Relaxed structures: ScMn2Ga5

In ScMn2Ga5, the spins of the Mn atoms were started parallel, alternating in sign from one plane of Mn to the next, or absent. Indices refer to the conventional cell of the ordered crystal (I4/mmm). On the tetragonal axes of the simpler crystal in which Sc and Ga aren't told apart, (100) is of the type {110}, (110) is of the type {100} and (101) is of the type {111}. The atoms, the lattice and the sizes of the moments relaxed in each state.

ScMn2Ga5 (I4/mmm), spins alternating (100) planes, relaxed in PBEsol (GPAW):
{"group": "I4/mmm", "cell": {"a": 3.92, "c": 15.497}, "sites": [["Ga", "2b", 0, 0, 0.5], ["Ga", "8g", 0, 0.5, 0.1402], ["Mn", "4e", 0, 0, 0.2437], ["Sc", "2a", 0, 0, 0]]}

ScMn2Ga5 (started in I4/mmm), spins alternating (110) planes, relaxed in PBEsol (GPAW):
{"group": "Fmmm", "cell": {"a": 5.507, "b": 5.605, "c": 15.372}, "sites": [["Ga", "4b", 0, 0, 0.5], ["Ga", "16j", 0.25, 0.25, 0.1396], ["Mn", "8i", 0, 0, 0.2415], ["Sc", "4a", 0, 0, 0]]}

ScMn2Ga5 (I4/mmm), spins alternating (101) planes, relaxed in PBEsol (GPAW):
{"group": "I4/mmm", "cell": {"a": 3.946, "c": 15.277}, "sites": [["Ga", "2b", 0, 0, 0.5], ["Ga", "8g", 0, 0.5, 0.1401], ["Mn", "4e", 0, 0, 0.2424], ["Sc", "2a", 0, 0, 0]]}

ScMn2Ga5 (I4/mmm), no spin, relaxed in PBEsol (GPAW):
{"group": "I4/mmm", "cell": {"a": 3.911, "c": 15.127}, "sites": [["Ga", "2b", 0, 0, 0.5], ["Ga", "8g", 0, 0.5, 0.1439], ["Mn", "4e", 0, 0, 0.2443], ["Sc", "2a", 0, 0, 0]]}
